Relaxed structures: K2TaNbO6

In K2TaNbO6, one Nb atom in 4 was replaced by Ti or Zr. All runs used one cell of 40 atoms, in which the atoms and the lattice relaxed.

K2TaNbO6 (Cm), relaxed in r2SCAN:
{"group": "Cm", "cell": {"a": 5.673, "b": 5.664, "c": 8.0, "beta": 90.09}, "sites": [["K", "2a", 0.0157, 0, 0.9918], ["K", "2a", 0.0164, 0, 0.4914], ["Nb", "2a", 0.0012, 0.5, 0.7456], ["O", "2a", 0.0273, 0.5, 0.9865], ["O", "2a", 0.0273, 0.5, 0.4859], ["O", "4b", 0.2759, 0.2492, 0.2366], ["O", "4b", 0.28, 0.249, 0.7369], ["Ta", "2a", 0.0132, 0.5, 0.2453]]}

Ti substituting for Nb in K2TaNbO6 (Cm), 1 in 4, spin-polarized, relaxed in r2SCAN:
40
Lattice="5.6656 5.6574 0.0112 -5.6656 5.6574 -0.0112 5.6493 0 7.9756" pbc="T T T"
O -0.157 2.836 0.076
K 2.736 2.812 0.111
O -2.975 5.657 0.069
K -0.108 5.657 0.103
O 2.681 5.657 0.093
K 5.585 5.657 0.117
O -0.157 8.479 0.076
K 2.736 8.502 0.111
O 1.236 1.44 2.079
Nb -0.021 2.817 2.076
O 1.251 4.244 2.078
O 4.082 4.243 2.084
O -1.592 4.271 2.074
Ti -2.795 5.657 2.07
Nb 2.795 5.657 2.08
O -1.592 7.043 2.074
O 1.251 7.07 2.078
O 4.082 7.071 2.084
Nb -0.021 8.498 2.076
O 1.236 9.875 2.079
K -0.115 5.657 4.049
K 2.729 2.813 4.051
O 5.501 2.822 4.087
O 2.672 5.657 4.071
K 5.576 5.657 4.057
O 8.348 5.657 4.094
K 2.729 8.502 4.051
O 5.501 8.493 4.087
Ta 8.4 5.657 6.035
O 4.097 1.413 6.074
Ta 5.564 2.829 6.069
O 1.261 4.238 6.061
O 4.097 4.244 6.058
O 6.926 4.238 6.072
Ta 2.735 5.657 6.101
O 1.261 7.077 6.061
O 4.097 7.07 6.058
O 6.926 7.076 6.072
Ta 5.564 8.486 6.069
O 4.097 9.902 6.074

Zr substituting for Nb in K2TaNbO6 (Cm), 1 in 4, spin-polarized, relaxed in r2SCAN:
40
Lattice="5.6881 5.6856 0.0093 -5.6881 5.6856 -0.0093 5.669 0 8.0674" pbc="T T T"
O -2.981 5.686 -0.002
O -0.135 2.847 0.088
K 2.745 2.84 0.08
K -0.108 5.686 0.069
O 2.692 5.686 0.124
K 5.591 5.686 0.086
O -0.135 8.525 0.088
K 2.745 8.531 0.08
Nb -0.064 2.912 2.02
Nb -0.064 8.459 2.02
O 1.208 1.454 2.132
O -1.538 4.198 2.127
O 1.268 4.263 2.109
O 4.104 4.279 2.116
Zr -2.976 5.686 2.096
Nb 2.839 5.686 2.1
O 1.268 7.108 2.109
O 4.104 7.092 2.116
O -1.538 7.174 2.127
O 1.208 9.917 2.132
K 2.732 2.845 4.1
K -0.115 5.686 4.095
O 2.683 5.686 4.115
K 5.577 5.686 4.11
K 2.732 8.527 4.1
O 5.544 2.841 4.166
O 8.386 5.686 4.238
O 5.544 8.531 4.166
Ta 5.592 2.841 6.075
O 1.269 4.259 6.119
O 4.117 4.265 6.119
Ta 2.749 5.686 6.124
O 1.269 7.112 6.119
O 4.117 7.106 6.119
Ta 5.592 8.53 6.075
O 4.118 1.421 6.184
O 6.956 4.258 6.181
Ta 8.436 5.686 6.151
O 6.956 7.113 6.181
O 4.118 9.95 6.184

Zr substituting for Nb in K2TaNbO6 (Cm), 1 in 4, spin-polarized, relaxed in PBEsol:
40
Lattice="5.6729 5.6717 0.0102 -5.6729 5.6717 -0.0102 5.6551 0 8.0449" pbc="T T T"
O -2.97 5.672 0.002
O -0.132 2.84 0.085
K 2.736 2.833 0.084
K -0.11 5.672 0.072
O 2.687 5.672 0.124
K 5.573 5.672 0.09
O -0.132 8.503 0.085
K 2.736 8.51 0.084
Nb -0.068 2.9 2.027
Nb -0.068 8.443 2.027
O 1.207 1.447 2.126
O -1.535 4.187 2.12
O 1.271 4.257 2.102
O 4.099 4.264 2.109
Zr -2.969 5.672 2.089
Nb 2.823 5.672 2.096
O 1.271 7.087 2.102
O 4.099 7.079 2.109
O -1.535 7.157 2.12
O 1.207 9.896 2.126
K 2.723 2.837 4.088
O 5.532 2.832 4.144
K -0.116 5.672 4.083
O 2.679 5.672 4.098
K 5.56 5.672 4.098
K 2.723 8.506 4.088
O 5.532 8.511 4.144
O 8.367 5.672 4.219
Ta 5.565 2.834 6.066
O 1.272 4.251 6.099
O 4.112 4.253 6.098
Ta 2.729 5.672 6.106
Ta 8.401 5.672 6.136
O 1.272 7.093 6.099
O 4.112 7.091 6.098
Ta 5.565 8.509 6.066
O 4.113 1.419 6.168
O 6.944 4.249 6.165
O 6.944 7.094 6.165
O 4.113 9.924 6.168
